Relaxed structures: CdZn4Se2Te3

In CdZn4Se2Te3, one Te atom in 9 (next to 3 Cd and 1 Zn) was replaced by P, Sb or Bi. All runs used one cell of 30 atoms, in which the atoms and the lattice relaxed.

CdZn4Se2Te3 (Cm), relaxed in r2SCAN:
{"group": "Cm", "cell": {"a": 7.365, "b": 4.253, "c": 17.659, "beta": 98.01}, "sites": [["Cd", "2a", 0.2001, 0.5, 0.1002], ["Se", "2a", 0.3476, 0.5, 0.5432], ["Se", "2a", 0.4541, 0, 0.3626], ["Te", "2a", 0.0574, 0, 0.1719], ["Te", "2a", 0.1468, 0.5, 0.9401], ["Te", "2a", 0.2455, 0, 0.7364], ["Zn", "2a", 0.0009, 0.5, 0.5029], ["Zn", "2a", 0.1074, 0, 0.3224], ["Zn", "2a", 0.2957, 0, 0.8869], ["Zn", "2a", 0.3945, 0.5, 0.6833]]}

CdZn4Se2Te3 (Cm), relaxed in PBEsol:
{"group": "Cm", "cell": {"a": 7.31, "b": 4.221, "c": 17.518, "beta": 98.02}, "sites": [["Cd", "2a", 0.2999, 0, 0.8999], ["Se", "2a", 0.046, 0.5, 0.6378], ["Se", "2a", 0.1525, 0, 0.457], ["Te", "2a", 0.2544, 0.5, 0.2633], ["Te", "2a", 0.3531, 0, 0.0596], ["Te", "2a", 0.4427, 0.5, 0.8284], ["Zn", "2a", 0.1055, 0, 0.3165], ["Zn", "2a", 0.2043, 0.5, 0.1128], ["Zn", "2a", 0.3926, 0.5, 0.6777], ["Zn", "2a", 0.4991, 0, 0.497]]}

P substituting for Te (next to 3 Cd and 1 Zn) in CdZn4Se2Te3 (Cm), 1 in 9, spin-polarized, relaxed in r2SCAN:
30
Lattice="-0.0114 7.301 0.0001 6.3171 -3.6604 0.0001 -2.1022 -1.2137 -17.3912" pbc="T T T"
Cd -0.217 -0.125 -15.548
Cd 4.218 0.245 -15.538
Cd 2.321 3.53 -15.538
Te 2.1 -1.216 -14.446
Te -0.003 2.427 -14.446
P 4.199 2.424 -14.362
Zn 4.206 2.428 -12.032
Zn 2.108 -1.218 -11.804
Zn -0.001 2.435 -11.804
Se 4.212 -2.453 -11.138
Se 2.115 1.221 -11.137
Se -0.018 4.875 -11.138
Zn 4.212 -2.452 -8.693
Zn 2.112 1.219 -8.692
Zn -0.018 4.874 -8.693
Se 0.003 0.002 -7.959
Se 4.206 -0.013 -7.963
Se 2.092 3.649 -7.963
Zn 0.003 0.002 -5.517
Zn 4.21 -0.006 -5.524
Zn 2.099 3.649 -5.524
Te 2.103 -1.225 -4.558
Te -0.009 2.434 -4.558
Te 4.196 2.423 -4.56
Zn 2.1 -1.218 -1.929
Zn -0.005 2.427 -1.929
Zn 4.213 2.433 -1.929
Te 4.209 -2.443 -0.965
Te 2.097 1.211 -0.971
Te -0.011 4.867 -0.965

P substituting for Te (next to 3 Cd and 1 Zn) in CdZn4Se2Te3 (Cm), 1 in 9, spin-polarized, relaxed in PBEsol:
30
Lattice="-0.0095 7.2446 0.0011 6.2693 -3.6305 0.0011 -2.0911 -1.2073 -17.2543" pbc="T T T"
Cd -0.218 -0.126 -15.421
Cd 4.181 0.24 -15.412
Cd 2.298 3.5 -15.412
Te 2.081 -1.21 -14.339
Te -0.007 2.407 -14.339
P 4.164 2.404 -14.252
Zn 4.174 2.41 -11.935
Zn 2.091 -1.209 -11.718
Zn -0.002 2.415 -11.718
Se 4.179 -2.436 -11.058
Se 2.1 1.212 -11.058
Se -0.02 4.837 -11.058
Zn 4.179 -2.432 -8.625
Zn 2.094 1.209 -8.624
Zn -0.017 4.836 -8.625
Se 0.002 0.001 -7.899
Se 4.174 -0.012 -7.904
Se 2.076 3.621 -7.904
Zn 0.001 0 -5.472
Zn 4.176 -0.007 -5.479
Zn 2.082 3.62 -5.479
Te 2.087 -1.215 -4.515
Te -0.009 2.415 -4.515
Te 4.165 2.405 -4.516
Zn 2.083 -1.208 -1.906
Zn -0.005 2.408 -1.906
Zn 4.181 2.414 -1.906
Te 2.081 1.202 -0.952
Te 4.176 -2.423 -0.947
Te -0.011 4.828 -0.947

Sb substituting for Te (next to 3 Cd and 1 Zn) in CdZn4Se2Te3 (Cm), 1 in 9, spin-polarized, relaxed in r2SCAN:
30
Lattice="-0.0031 7.3271 0.0007 6.3439 -3.6663 0.0007 -2.1166 -1.222 -17.6109" pbc="T T T"
Cd -0.07 -0.041 -15.887
Cd 4.236 0.071 -15.871
Cd 2.179 3.633 -15.871
Te 2.107 -1.215 -14.585
Te 0.001 2.432 -14.585
Sb 4.223 2.438 -14.53
Zn 2.113 -1.222 -11.909
Zn -0.002 2.441 -11.909
Zn 4.228 2.441 -11.946
Se 4.228 -2.432 -11.199
Se 2.103 1.214 -11.198
Se 0.008 4.877 -11.199
Zn 4.228 -2.436 -8.746
Zn 2.107 1.217 -8.746
Zn 0.005 4.88 -8.746
Se -0.005 -0.003 -8.034
Se 4.228 0.003 -8.029
Se 2.117 3.66 -8.029
Zn -0.003 -0.002 -5.588
Zn 4.226 -0.001 -5.582
Zn 2.113 3.661 -5.582
Te 2.111 -1.223 -4.644
Te -0.004 2.439 -4.644
Te 4.226 2.44 -4.637
Zn 2.103 -1.221 -2.015
Zn -0.006 2.431 -2.015
Zn 4.236 2.446 -2.008
Te 4.217 -2.44 -1.062
Te 2.118 1.223 -1.071
Te -0.004 4.872 -1.062

Sb substituting for Te (next to 3 Cd and 1 Zn) in CdZn4Se2Te3 (Cm), 1 in 9, spin-polarized, relaxed in PBEsol:
30
Lattice="-0.0027 7.27 0.0011 6.2946 -3.6373 0.0011 -2.102 -1.2136 -17.477" pbc="T T T"
Cd -0.072 -0.041 -15.767
Cd 4.201 0.068 -15.753
Cd 2.159 3.604 -15.753
Te 2.089 -1.207 -14.48
Te -0.001 2.412 -14.48
Sb 4.187 2.417 -14.418
Zn 2.096 -1.213 -11.825
Zn -0.002 2.421 -11.825
Zn 4.194 2.421 -11.849
Se 4.194 -2.415 -11.121
Se 2.087 1.205 -11.12
Se 0.006 4.839 -11.121
Zn 4.195 -2.416 -8.678
Zn 2.09 1.207 -8.678
Zn 0.005 4.841 -8.678
Se -0.006 -0.004 -7.976
Se 4.194 0.004 -7.97
Se 2.101 3.63 -7.97
Zn -0.004 -0.002 -5.544
Zn 4.193 0 -5.537
Zn 2.096 3.632 -5.537
Te 2.093 -1.213 -4.604
Te -0.004 2.42 -4.604
Te 4.193 2.421 -4.595
Zn 2.086 -1.21 -1.996
Zn -0.005 2.411 -1.996
Zn 4.205 2.428 -1.987
Te 2.102 1.214 -1.056
Te 4.183 -2.419 -1.048
Te -0.003 4.833 -1.048

Bi substituting for Te (next to 3 Cd and 1 Zn) in CdZn4Se2Te3 (Cm), 1 in 9, spin-polarized, relaxed in r2SCAN:
30
Lattice="-0.0034 7.3342 0.0007 6.3499 -3.67 0.0007 -2.1183 -1.223 -17.6729" pbc="T T T"
Cd -0.039 -0.023 -15.975
Cd 4.243 0.031 -15.958
Cd 2.148 3.659 -15.958
Te 2.108 -1.213 -14.633
Te 0.003 2.433 -14.633
Bi 4.225 2.439 -14.557
Zn 2.115 -1.223 -11.951
Zn -0.002 2.443 -11.951
Zn 4.232 2.443 -11.9
Se 4.231 -2.426 -11.22
Se 2.098 1.211 -11.219
Se 0.015 4.878 -11.22
Zn 4.232 -2.431 -8.765
Zn 2.103 1.214 -8.765
Zn 0.011 4.88 -8.765
Se -0.008 -0.005 -8.058
Se 4.232 0.007 -8.051
Se 2.122 3.661 -8.051
Zn -0.005 -0.003 -5.611
Zn 4.23 0 -5.602
Zn 2.115 3.663 -5.602
Te 2.112 -1.224 -4.669
Te -0.004 2.44 -4.669
Te 4.231 2.443 -4.659
Zn 2.106 -1.222 -2.039
Zn -0.006 2.435 -2.039
Zn 4.241 2.448 -2.029
Te 4.22 -2.44 -1.087
Te 2.121 1.225 -1.097
Te -0.003 4.874 -1.087

Bi substituting for Te (next to 3 Cd and 1 Zn) in CdZn4Se2Te3 (Cm), 1 in 9, spin-polarized, relaxed in PBEsol:
30
Lattice="-0.0034 7.2779 0.0009 6.3011 -3.6419 0.0009 -2.1032 -1.2143 -17.5396" pbc="T T T"
Cd -0.041 -0.024 -15.853
Cd 4.208 0.026 -15.843
Cd 2.126 3.631 -15.843
Te 2.091 -1.206 -14.528
Te 0.001 2.414 -14.528
Bi 4.186 2.417 -14.446
Zn 2.099 -1.214 -11.869
Zn -0.001 2.425 -11.869
Zn 4.2 2.425 -11.804
Se 4.199 -2.408 -11.142
Se 2.082 1.202 -11.141
Se 0.015 4.841 -11.142
Zn 4.2 -2.411 -8.698
Zn 2.087 1.205 -8.697
Zn 0.012 4.843 -8.698
Se -0.009 -0.005 -8
Se 4.2 0.008 -7.991
Se 2.107 3.633 -7.991
Zn -0.005 -0.003 -5.567
Zn 4.198 0 -5.557
Zn 2.099 3.635 -5.557
Te 2.094 -1.214 -4.629
Te -0.004 2.421 -4.629
Te 4.198 2.424 -4.617
Zn 2.088 -1.211 -2.019
Zn -0.005 2.414 -2.019
Zn 4.208 2.429 -2.007
Te 4.186 -2.421 -1.074
Te 2.105 1.215 -1.08
Te -0.004 4.836 -1.074
